Relaxed structures: Bi2SSeI2

In a sheet of Bi2SSeI2, one I atom in 12 (site 2 of 2) was replaced by Cl, Br or Te. All runs used one cell of 36 atoms, in which the atoms and the in-plane lattice relaxed.

A sheet of Bi2SSeI2, relaxed in HSE06:
36
Lattice="-7.4604 12.6689 0 -7.4604 -12.6689 0 0 0 16.7897" pbc="T T F"
I -12.145 -4.223 6.422
I -4.684 -4.223 6.422
I -12.145 0 6.422
I -4.684 0 6.422
I -12.145 4.223 6.422
I -4.684 4.223 6.422
S -8.538 -10.557 6.99
S -8.538 -6.334 6.99
S -8.538 -2.111 6.99
S -8.538 2.111 6.99
S -8.538 6.334 6.99
S -8.538 10.557 6.99
Bi -7.465 -8.446 8.365
Bi -10.748 -6.334 8.435
Bi -7.465 -4.223 8.365
Bi -10.748 -2.111 8.435
Bi -3.287 -2.111 8.435
Bi -7.465 0 8.365
Bi -0.004 0 8.365
Bi -10.748 2.111 8.435
Bi -3.287 2.111 8.435
Bi -7.465 4.223 8.365
Bi -10.748 6.334 8.435
Bi -7.465 8.446 8.365
Se -9.68 -8.446 10.023
Se -9.68 -4.223 10.023
Se -9.68 0 10.023
Se -2.22 0 10.023
Se -9.68 4.223 10.023
Se -9.68 8.446 10.023
I -6.053 -6.334 10.363
I -13.514 -2.111 10.363
I -6.053 -2.111 10.363
I -13.514 2.111 10.363
I -6.053 2.111 10.363
I -6.053 6.334 10.363

A sheet of Bi2SSeI2, relaxed in PBEsol:
36
Lattice="-7.3307 12.4975 0 -7.3307 -12.4975 0 0 0 16.7897" pbc="T T F"
I -11.973 -4.166 6.419
I -4.643 -4.166 6.419
I -11.973 0 6.419
I -4.643 0 6.419
I -11.973 4.166 6.419
I -4.643 4.166 6.419
S -8.374 -10.415 6.951
S -8.374 -6.249 6.951
S -8.374 -2.083 6.951
S -8.374 2.083 6.951
S -8.374 6.249 6.951
S -8.374 10.415 6.951
Bi -7.307 -8.332 8.348
Bi -7.307 -4.166 8.348
Bi -14.638 0 8.348
Bi -7.307 0 8.348
Bi -7.307 4.166 8.348
Bi -7.307 8.332 8.348
Bi -10.584 -6.249 8.454
Bi -10.584 -2.083 8.454
Bi -3.254 -2.083 8.454
Bi -10.584 2.083 8.454
Bi -3.254 2.083 8.454
Bi -10.584 6.249 8.454
Se -9.524 -8.332 10.057
Se -9.524 -4.166 10.057
Se -9.524 0 10.057
Se -2.193 0 10.057
Se -9.524 4.166 10.057
Se -9.524 8.332 10.057
I -5.916 -6.249 10.371
I -13.247 -2.083 10.371
I -5.916 -2.083 10.371
I -13.247 2.083 10.371
I -5.916 2.083 10.371
I -5.916 6.249 10.371

A sheet of Bi2SSeI2, relaxed in r2SCAN:
36
Lattice="-7.4418 12.6816 0 -7.4418 -12.6816 0 0 0 16.7897" pbc="T T F"
I -12.14 -4.227 6.397
I -4.698 -4.227 6.397
I -12.14 0 6.397
I -4.698 0 6.397
I -12.14 4.227 6.397
I -4.698 4.227 6.397
S -8.501 -10.568 6.976
S -8.501 -6.341 6.976
S -8.501 -2.114 6.976
S -8.501 2.114 6.976
S -8.501 6.341 6.976
S -8.501 10.568 6.976
Bi -7.433 -8.454 8.366
Bi -10.731 -6.341 8.436
Bi -7.433 -4.227 8.366
Bi -10.731 -2.114 8.436
Bi -3.289 -2.114 8.436
Bi -14.874 0 8.366
Bi -7.433 0 8.366
Bi -10.731 2.114 8.436
Bi -3.289 2.114 8.436
Bi -7.433 4.227 8.366
Bi -10.731 6.341 8.436
Bi -7.433 8.454 8.366
Se -9.671 -8.454 10.034
Se -9.671 -4.227 10.034
Se -9.671 0 10.034
Se -2.229 0 10.034
Se -9.671 4.227 10.034
Se -9.671 8.454 10.034
I -6.017 -6.341 10.39
I -13.459 -2.114 10.39
I -6.017 -2.114 10.39
I -13.459 2.114 10.39
I -6.017 2.114 10.39
I -6.017 6.341 10.39

Cl substituting for I (site 2 of 2) in a sheet of Bi2SSeI2, 1 in 12, relaxed in HSE06:
36
Lattice="-7.4411 12.6238 0 -7.4411 -12.6238 0 0 0 16.7897" pbc="T T F"
I -12.122 -4.219 6.442
I -4.681 -4.197 6.442
I -12.049 -0.005 6.41
I -4.715 -0.006 6.429
I -12.049 4.213 6.41
I -4.715 4.214 6.429
S -8.561 -10.52 6.929
S -8.517 -6.307 6.986
S -8.497 -2.126 7.027
S -8.547 2.104 7.039
S -8.497 6.334 7.027
S -8.517 10.515 6.986
Bi -7.436 -12.596 8.318
Bi -7.436 -8.444 8.318
Bi -7.438 -4.227 8.396
Bi -7.447 -0.013 8.413
Bi -3.293 2.104 8.427
Bi -7.447 4.221 8.413
Bi -7.438 8.435 8.396
Bi -10.717 -6.323 8.451
Bi -10.722 -2.113 8.466
Bi -3.276 -2.093 8.451
Bi -10.739 2.104 8.464
Bi -10.722 6.321 8.466
Cl -13.567 2.104 9.847
Se -9.621 -8.442 10.014
Se -2.18 0.026 10.014
Se -9.658 -4.229 10.053
Se -9.667 -0.016 10.061
Se -9.667 4.224 10.061
Se -9.658 8.437 10.053
I -6.023 -6.396 10.38
I -6.024 -2.113 10.401
I -13.464 -2.02 10.38
I -6.03 2.104 10.4
I -6.024 6.321 10.401

Cl substituting for I (site 2 of 2) in a sheet of Bi2SSeI2, 1 in 12, relaxed in PBEsol:
36
Lattice="-7.3067 12.4553 0 -7.3067 -12.4553 0 0 0 16.7897" pbc="T T F"
I -11.932 -4.166 6.432
I -4.625 -4.137 6.432
I -11.893 -0.011 6.406
I -4.665 -0.003 6.426
I -11.893 4.163 6.406
I -4.665 4.155 6.426
S -8.38 -10.379 6.908
S -8.34 -6.237 6.951
S -8.334 -2.094 6.981
S -8.381 2.076 6.987
S -8.334 6.246 6.981
S -8.34 10.389 6.951
Bi -7.268 -8.329 8.318
Bi -14.575 0.026 8.318
Bi -7.272 -4.17 8.375
Bi -7.292 -0.006 8.385
Bi -7.292 4.158 8.385
Bi -7.272 8.322 8.375
Bi -10.545 -6.245 8.469
Bi -10.554 -2.088 8.479
Bi -3.239 -2.059 8.469
Bi -10.579 2.076 8.477
Bi -3.255 2.076 8.452
Bi -10.554 6.239 8.479
Cl -13.239 2.076 9.881
Se -9.467 -8.327 10.058
Se -9.492 -4.171 10.081
Se -9.512 -0.01 10.088
Se -2.16 0.024 10.058
Se -9.512 4.162 10.088
Se -9.492 8.323 10.081
I -5.89 -6.289 10.395
I -5.885 -2.085 10.4
I -13.197 -2.015 10.395
I -5.891 2.076 10.402
I -5.885 6.237 10.4

Cl substituting for I (site 2 of 2) in a sheet of Bi2SSeI2, 1 in 12, relaxed in r2SCAN:
36
Lattice="-7.4177 12.6305 0 -7.4177 -12.6305 0 0 0 16.7897" pbc="T T F"
I -12.106 -4.223 6.416
I -4.688 -4.197 6.416
I -12.051 -0.009 6.382
I -4.725 -0.005 6.405
I -12.051 4.219 6.382
I -4.725 4.215 6.405
S -8.512 -10.525 6.92
S -8.471 -6.316 6.973
S -8.457 -2.127 7.011
S -8.502 2.105 7.017
S -8.457 6.337 7.011
S -8.471 10.526 6.973
Bi -7.393 -8.448 8.325
Bi -14.811 0.027 8.325
Bi -7.399 -4.229 8.397
Bi -7.412 -0.009 8.41
Bi -3.289 2.105 8.43
Bi -7.412 4.219 8.41
Bi -7.399 8.439 8.397
Bi -10.692 -6.331 8.452
Bi -10.701 -2.115 8.466
Bi -3.274 -2.09 8.452
Bi -10.72 2.105 8.456
Bi -10.701 6.326 8.466
Cl -13.48 2.105 9.875
Se -9.607 -8.448 10.031
Se -2.189 0.027 10.031
Se -9.642 -4.23 10.063
Se -9.658 -0.01 10.068
Se -9.658 4.22 10.068
Se -9.642 8.44 10.063
I -5.985 -6.398 10.413
I -5.985 -2.115 10.427
I -13.403 -2.023 10.413
I -5.99 2.105 10.425
I -5.985 6.325 10.427

Br substituting for I (site 2 of 2) in a sheet of Bi2SSeI2, 1 in 12, relaxed in HSE06:
36
Lattice="-7.4479 12.6415 0 -7.4479 -12.6415 0 0 0 16.7897" pbc="T T F"
I -12.13 -4.222 6.433
I -4.682 -4.205 6.433
I -12.087 -0.005 6.411
I -4.702 -0.003 6.427
I -12.087 4.218 6.411
I -4.702 4.217 6.427
S -8.55 -10.535 6.956
S -8.525 -6.317 6.988
S -8.512 -2.12 7.012
S -8.539 2.107 7.016
S -8.512 6.334 7.012
S -8.525 10.531 6.988
Bi -7.447 -12.628 8.337
Bi -7.447 -8.442 8.337
Bi -10.729 -6.327 8.445
Bi -7.448 -4.224 8.384
Bi -3.281 -2.101 8.445
Bi -7.453 -0.007 8.393
Bi -10.74 2.107 8.447
Bi -3.289 2.107 8.431
Bi -7.453 4.221 8.393
Bi -7.448 8.438 8.384
Bi -10.732 -2.112 8.452
Bi -10.732 6.326 8.452
Se -9.643 -8.442 10.018
Se -9.666 -4.225 10.041
Se -9.673 -0.008 10.043
Se -2.195 0.015 10.018
Se -9.673 4.222 10.043
Se -9.666 8.439 10.041
Br -13.538 2.107 10.069
I -6.034 -6.371 10.374
I -13.482 -2.056 10.374
I -6.036 -2.112 10.386
I -6.041 2.107 10.385
I -6.036 6.326 10.386

Br substituting for I (site 2 of 2) in a sheet of Bi2SSeI2, 1 in 12, relaxed in PBEsol:
36
Lattice="-7.3166 12.4709 0 -7.3166 -12.4709 0 0 0 16.7897" pbc="T T F"
I -11.95 -4.167 6.428
I -4.633 -4.147 6.428
I -11.924 -0.008 6.407
I -4.656 -0.003 6.424
I -11.924 4.165 6.407
I -4.656 4.16 6.424
S -8.379 -10.392 6.923
S -8.356 -6.238 6.95
S -8.356 10.395 6.95
S -8.349 -2.089 6.97
S -8.372 2.078 6.97
S -8.349 6.246 6.97
Bi -7.285 -8.327 8.327
Bi -14.602 0.013 8.327
Bi -7.287 -4.167 8.366
Bi -7.297 -0.004 8.372
Bi -7.297 4.161 8.372
Bi -7.287 8.324 8.366
Bi -10.562 -6.245 8.464
Bi -10.567 -2.084 8.468
Bi -3.245 -2.069 8.464
Bi -10.579 2.078 8.462
Bi -3.254 2.078 8.452
Bi -10.567 6.241 8.468
Se -9.488 -8.328 10.057
Se -9.506 -4.167 10.072
Se -9.519 -0.004 10.074
Se -2.171 0.014 10.057
Br -13.242 2.078 10.091
Se -9.519 4.161 10.074
Se -9.506 8.324 10.072
I -5.9 -6.276 10.384
I -5.899 -2.084 10.391
I -13.217 -2.038 10.384
I -5.901 2.078 10.391
I -5.899 6.241 10.391

Br substituting for I (site 2 of 2) in a sheet of Bi2SSeI2, 1 in 12, relaxed in r2SCAN:
36
Lattice="-7.4272 12.6511 0 -7.4272 -12.6511 0 0 0 16.7897" pbc="T T F"
I -12.12 -4.227 6.409
I -4.692 -4.207 6.409
I -12.085 -0.008 6.382
I -4.714 -0.003 6.404
I -12.085 4.225 6.382
I -4.714 4.22 6.404
S -8.508 -10.543 6.942
S -8.486 -6.324 6.974
S -8.474 -2.121 6.997
S -8.495 2.109 6.997
S -8.474 6.338 6.997
S -8.486 10.541 6.974
Bi -7.41 -8.447 8.338
Bi -14.837 0.013 8.338
Bi -10.708 -6.334 8.448
Bi -7.413 -4.227 8.386
Bi -3.281 -2.1 8.448
Bi -7.42 -0.005 8.394
Bi -10.722 2.109 8.44
Bi -3.287 2.109 8.434
Bi -7.42 4.222 8.394
Bi -7.413 8.444 8.386
Bi -10.714 -2.113 8.453
Bi -10.714 6.33 8.453
Se -9.629 -8.45 10.032
Se -2.202 0.016 10.032
Se -9.654 -4.227 10.052
Se -9.666 -0.004 10.052
Br -13.465 2.109 10.091
Se -9.666 4.221 10.052
Se -9.654 8.444 10.052
I -5.998 -6.378 10.403
I -13.425 -2.056 10.403
I -5.999 -2.115 10.415
I -6.002 2.109 10.414
I -5.999 6.332 10.415

Te substituting for I (site 2 of 2) in a sheet of Bi2SSeI2, 1 in 12, spin-polarized, relaxed in HSE06:
36
Lattice="-7.426 12.705 0 -7.426 -12.705 0 0 0 16.7897" pbc="T T F"
I -11.94 0.047 6.402
I -4.729 -0.025 6.425
I -11.94 4.188 6.402
I -4.729 4.26 6.425
I -4.7 -4.27 6.459
I -12.126 -4.2 6.459
S -8.518 -10.587 6.848
S -8.546 -6.201 6.945
S -8.546 10.436 6.945
S -8.486 -2.099 7.041
S -8.486 6.334 7.041
S -8.579 2.117 7.102
Bi -7.364 -8.541 8.241
Bi -14.79 0.071 8.241
Bi -10.671 -6.332 8.427
Bi -7.453 -4.243 8.385
Bi -3.245 -2.138 8.427
Bi -3.259 2.118 8.364
Bi -7.453 8.478 8.385
Bi -10.713 -2.114 8.461
Bi -7.417 -0.029 8.453
Bi -7.417 4.264 8.453
Bi -10.713 6.349 8.461
Bi -10.732 2.118 8.57
Se -9.539 -8.512 9.938
Se -2.113 0.042 9.938
Se -9.677 -4.231 10.055
Se -9.66 -0.001 10.096
Te -13.539 2.118 10.147
Se -9.66 4.236 10.096
Se -9.677 8.466 10.055
I -6.059 -6.441 10.331
I -13.485 -2.029 10.331
I -6.037 -2.083 10.432
I -5.946 2.117 10.387
I -6.037 6.318 10.432

Te substituting for I (site 2 of 2) in a sheet of Bi2SSeI2, 1 in 12, spin-polarized, relaxed in PBEsol:
36
Lattice="-7.2861 12.4982 0 -7.2861 -12.4982 0 0 0 16.7897" pbc="T T F"
I -4.635 -4.19 6.437
I -11.922 -4.142 6.437
I -11.766 0.047 6.383
I -4.669 -0.017 6.428
I -11.766 4.119 6.383
I -4.669 4.183 6.428
S -8.353 -10.415 6.825
S -8.36 -6.131 6.915
S -8.36 10.297 6.915
S -8.318 -2.051 6.988
S -8.383 2.083 7.045
S -8.318 6.217 6.988
Bi -7.187 -8.406 8.246
Bi -14.473 0.074 8.246
Bi -7.271 -4.161 8.36
Bi -7.265 0.003 8.421
Bi -3.218 2.083 8.404
Bi -7.265 4.163 8.421
Bi -7.271 8.327 8.36
Bi -10.488 -6.238 8.451
Bi -10.537 -2.077 8.47
Bi -3.202 -2.095 8.451
Bi -10.537 6.243 8.47
Bi -10.609 2.083 8.591
Se -9.365 -8.365 9.993
Se -2.079 0.033 9.993
Se -9.493 -4.153 10.082
Se -9.506 0.003 10.121
Se -9.506 4.163 10.121
Se -9.493 8.319 10.082
Te -13.274 2.083 10.195
I -5.927 -6.316 10.343
I -13.213 -2.016 10.343
I -5.874 -2.076 10.424
I -5.807 2.083 10.411
I -5.874 6.242 10.424

Te substituting for I (site 2 of 2) in a sheet of Bi2SSeI2, 1 in 12, spin-polarized, relaxed in r2SCAN:
36
Lattice="-7.4031 12.7049 0 -7.4031 -12.7049 0 0 0 16.7897" pbc="T T F"
I -4.701 -4.268 6.422
I -12.104 -4.202 6.422
I -11.946 0.045 6.374
I -4.734 -0.018 6.401
I -11.946 4.19 6.374
I -4.734 4.253 6.401
S -8.474 -10.587 6.856
S -8.497 -6.218 6.935
S -8.497 10.453 6.935
S -8.45 -2.092 7.016
S -8.45 6.327 7.016
S -8.523 2.117 7.072
Bi -7.324 -8.544 8.274
Bi -14.727 0.074 8.274
Bi -10.643 -6.334 8.425
Bi -7.409 -4.237 8.377
Bi -3.24 -2.136 8.425
Bi -7.386 -0.016 8.442
Bi -3.26 2.117 8.377
Bi -7.386 4.251 8.442
Bi -7.409 8.472 8.377
Bi -10.691 -2.115 8.454
Bi -10.691 6.349 8.454
Bi -10.731 2.117 8.567
Se -9.536 -8.505 9.966
Se -2.133 0.035 9.966
Se -9.654 -4.227 10.059
Se -9.651 0.004 10.098
Se -9.651 4.231 10.098
Se -9.654 8.462 10.059
Te -13.464 2.117 10.193
I -6.022 -6.413 10.365
I -13.425 -2.057 10.365
I -5.994 -2.094 10.448
I -5.917 2.117 10.419
I -5.994 6.329 10.448
